Monoclinic MnCu5 from first principles

The starting structure is that of Cu (Fm-3m), with 1/6 of the Cu replaced by Mn in one ordered arrangement.

Method
PBE: plane-wave DFT (GPAW), gave the structure
SevenNet-0: machine-learned potential, relaxed for itself

Computing times, on virtual CPUs of a shared server
Method | k-points | One run
PBE (GPAW) | 8×14×6 | 4.1 min on 8 CPUs
SevenNet-0 | n/a | under 1 s on 1 CPU
One run is the wall time to compute the 6-atom cell from scratch, at fixed geometry with those k-points, plus any analysis of its bands, orbitals and charges, which differs between methods.

The density of states is a broadened average over interpolated bands, and can be 20% or more from the value at the Fermi level itself. The formation energy's elemental references include antiferromagnetic fcc Mn. The spins were started parallel, and another order may lie lower. The k-mesh alone can make changes of about 3% in the density of states, so its trend here is hardly resolved.

Structure
{"space_group": "P2/m (No. 10)", "abc_angstrom": [4.487, 2.612, 6.358], "angles": [90, 90.44, 90], "sites": [["Mn", "1f", 0, 0.5, 0.5], ["Cu", "2m", 0.8332, 0, 0.163], ["Cu", "2n", 0.3347, 0.5, 0.1679], ["Cu", "1g", 0.5, 0, 0.5]]}

Properties
Property | PBE | SevenNet-0
Formation energy (eV/atom) | 0.084 | 0.094
Spin moment per atom (μB) | 0.60 | n/a
Volume per atom (Å³) | 12.42 | 12.04
Bulk modulus (GPa) | n/a | 108
Density of states at E_F (states/eV per atom) | 0.46 | n/a

It has no band gap in PBE, and the states at the Fermi level are mainly Mn d and Cu d.

Stability
At 0 K, SevenNet-0 finds no imaginary vibration in a supercell of 48 atoms. In PBE it is unstable against its elements.